Computed properties of ScSiSe3 (Cmc21)

This crystal was built from ScGeSe3 (Cmc21) by replacing Ge by Si.

Structure relaxed by r2SCAN+rVV10 in the program VASP. Relaxed separately: rev-vdW-DF2 (VASP).

Computing times, on virtual CPUs of a shared Intel Xeon server
Method | k-points | One run
r2SCAN+rVV10 (VASP) | 9×5×9 | 4.1 min on 12 CPUs
rev-vdW-DF2 (VASP) | 9×5×9 | 2.5 min on 6 CPUs
MS-B86bl (VASP) | 9×5×9 | 5.5 min on 4 CPUs
One run is the wall time to compute the 10-atom cell from scratch, at fixed geometry with those k-points, plus any analysis of its bands, orbitals and charges, which differs between methods.

A machine-learned potential finds that this structure, once disturbed, distorts and gains at least 9 meV per atom. The density of states is a broadened average over interpolated bands, and can be 20% or more from the value at the Fermi level itself.

The crystal is orthorhombic (Cmc21). Its primitive cell in JSON:
{"lattice_angstrom": [[3.7071, 0.0, 0.0], [0.0, 0.0, 6.7134], [1.8535, -9.3298, 0.0]], "species": ["Sc", "Sc", "Si", "Si", "Se", "Se", "Se", "Se", "Se", "Se"], "fractional": [[0.168, 0.5001, 0.6641], [0.832, 0.0001, 0.3359], [0.3523, 0.5035, 0.2954], [0.6477, 0.0035, 0.7046], [0.0859, 0.8425, 0.8283], [0.9141, 0.3425, 0.1717], [0.2514, 0.1796, 0.4972], [0.7486, 0.6796, 0.5028], [0.4109, 0.8169, 0.1781], [0.5891, 0.3169, 0.8219]]}

Property | r2SCAN+rVV10 | rev-vdW-DF2
Formation energy (eV/atom) | −1.021 | −0.913
Volume per atom (Å³) | 23.22 | 23.11
Density of states at E_F (states/eV per atom) | 0.18 | 0.21

It has no band gap in r2SCAN+rVV10, and the states at the Fermi level are mainly Se p and Si s.